Relaxed structures: Sb2Se2Te

A uniaxial stress strained Sb2Se2Te along [11-20]. Positive strain is tensile. The atoms and the rest of the lattice relaxed, so that the only stress is the imposed one.

Sb2Se2Te (R-3m), relaxed in vdW-DF3-opt1 (Quantum ESPRESSO):
{"group": "R-3m", "cell": {"a": 4.135, "c": 28.685}, "sites": [["Sb", "6c", 0, 0, 0.405], ["Se", "6c", 0, 0, 0.2087], ["Te", "3a", 0, 0, 0]]}

Sb2Se2Te (R-3m), -1% uniaxial strain along [11-20], relaxed in r2SCAN+D3(BJ) (our DFT code):
{"group": "C2/m", "cell": {"a": 7.143, "b": 4.07, "c": 10.165, "beta": 103.89}, "sites": [["Sb", "4i", 0.0978, 0.5, 0.791], ["Se", "4i", 0.2129, 0, 0.6385], ["Te", "2a", 0, 0, 0]]}

Sb2Se2Te (R-3m), -1% uniaxial strain along [11-20], relaxed in HSE06+D3(BJ) (VASP):
{"group": "C2/m", "cell": {"a": 7.018, "b": 4.0, "c": 9.82, "beta": 104.15}, "sites": [["Sb", "4i", 0.0964, 0.5, 0.7869], ["Se", "4i", 0.2098, 0, 0.6292], ["Te", "2a", 0, 0, 0]]}

Sb2Se2Te (R-3m), -1% uniaxial strain along [11-20], relaxed in LDA (CP2K):
{"group": "C2/m", "cell": {"a": 7.132, "b": 4.065, "c": 9.694, "beta": 104.53}, "sites": [["Sb", "4i", 0.0946, 0.5, 0.7824], ["Se", "4i", 0.207, 0, 0.6205], ["Te", "2a", 0, 0, 0]]}

Sb2Se2Te (R-3m), -2% uniaxial strain along [11-20], relaxed in r2SCAN+D3(BJ) (our DFT code):
{"group": "C2/m", "cell": {"a": 7.163, "b": 4.029, "c": 10.217, "beta": 104.2}, "sites": [["Sb", "4i", 0.0988, 0.5, 0.7912], ["Se", "4i", 0.2131, 0, 0.6387], ["Te", "2a", 0, 0, 0]]}

Sb2Se2Te (R-3m), -2% uniaxial strain along [11-20], relaxed in HSE06+D3(BJ) (VASP):
{"group": "C2/m", "cell": {"a": 7.039, "b": 3.96, "c": 9.872, "beta": 104.48}, "sites": [["Sb", "4i", 0.0974, 0.5, 0.7872], ["Se", "4i", 0.2101, 0, 0.6294], ["Te", "2a", 0, 0, 0]]}

Sb2Se2Te (R-3m), -2% uniaxial strain along [11-20], relaxed in LDA (CP2K):
{"group": "C2/m", "cell": {"a": 7.152, "b": 4.024, "c": 9.741, "beta": 104.83}, "sites": [["Sb", "4i", 0.0953, 0.5, 0.7826], ["Se", "4i", 0.2071, 0, 0.6206], ["Te", "2a", 0, 0, 0]]}

Sb2Se2Te (R-3m), -3% uniaxial strain along [11-20], relaxed in r2SCAN+D3(BJ) (our DFT code):
{"group": "C2/m", "cell": {"a": 7.183, "b": 3.988, "c": 10.27, "beta": 104.5}, "sites": [["Sb", "4i", 0.0998, 0.5, 0.7915], ["Se", "4i", 0.2133, 0, 0.6389], ["Te", "2a", 0, 0, 0]]}

Sb2Se2Te (R-3m), -3% uniaxial strain along [11-20], relaxed in rVV10 (our DFT code):
{"group": "C2/m", "cell": {"a": 7.372, "b": 4.096, "c": 10.187, "beta": 104.95}, "sites": [["Sb", "4i", 0.0967, 0.5, 0.7849], ["Se", "4i", 0.2096, 0, 0.6283], ["Te", "2a", 0, 0, 0]]}

Sb2Se2Te (R-3m), -3% uniaxial strain along [11-20], relaxed in LDA (VASP):
{"group": "C2/m", "cell": {"a": 7.146, "b": 3.967, "c": 9.803, "beta": 105.06}, "sites": [["Sb", "4i", 0.096, 0.5, 0.7835], ["Se", "4i", 0.2078, 0, 0.6216], ["Te", "2a", 0, 0, 0]]}

Sb2Se2Te (R-3m), -3% uniaxial strain along [11-20], relaxed in vdW-DF3-opt1 (Quantum ESPRESSO):
{"group": "C2/m", "cell": {"a": 7.22, "b": 4.011, "c": 10.02, "beta": 104.94}, "sites": [["Sb", "4i", 0.0967, 0.5, 0.7857], ["Se", "4i", 0.2092, 0, 0.6269], ["Te", "2a", 0, 0, 0]]}

Sb2Se2Te (R-3m), -3% uniaxial strain along [11-20], relaxed in HSE06+D3(BJ) (VASP):
{"group": "C2/m", "cell": {"a": 7.058, "b": 3.919, "c": 9.92, "beta": 104.76}, "sites": [["Sb", "4i", 0.0979, 0.5, 0.7873], ["Se", "4i", 0.2101, 0, 0.6294], ["Te", "2a", 0, 0, 0]]}

Sb2Se2Te (R-3m), -3% uniaxial strain along [11-20], other dimensions held, relaxed in r2SCAN+D3(BJ) (our DFT code):
{"group": "C2/m", "cell": {"a": 7.121, "b": 3.988, "c": 10.113, "beta": 103.58}, "sites": [["Sb", "4i", 0.1018, 0.5, 0.7897], ["Se", "4i", 0.2173, 0, 0.635], ["Te", "2a", 0, 0, 0]]}

Sb2Se2Te (R-3m), -3% uniaxial strain along [11-20], other dimensions held, relaxed in rVV10 (our DFT code):
{"group": "C2/m", "cell": {"a": 7.313, "b": 4.096, "c": 10.024, "beta": 104.07}, "sites": [["Sb", "4i", 0.0982, 0.5, 0.7835], ["Se", "4i", 0.2127, 0, 0.6249], ["Te", "2a", 0, 0, 0]]}

Sb2Se2Te (R-3m), -3% uniaxial strain along [11-20], other dimensions held, relaxed in HSE06+D3(BJ) (VASP):
{"group": "C2/m", "cell": {"a": 6.998, "b": 3.919, "c": 9.77, "beta": 103.81}, "sites": [["Sb", "4i", 0.0998, 0.5, 0.7859], ["Se", "4i", 0.2137, 0, 0.6259], ["Te", "2a", 0, 0, 0]]}

Sb2Se2Te (R-3m), -3% uniaxial strain along [11-20], other dimensions held, relaxed in LDA (CP2K):
{"group": "C2/m", "cell": {"a": 7.111, "b": 3.982, "c": 9.644, "beta": 104.23}, "sites": [["Sb", "4i", 0.0972, 0.5, 0.7816], ["Se", "4i", 0.2099, 0, 0.6177], ["Te", "2a", 0, 0, 0]]}
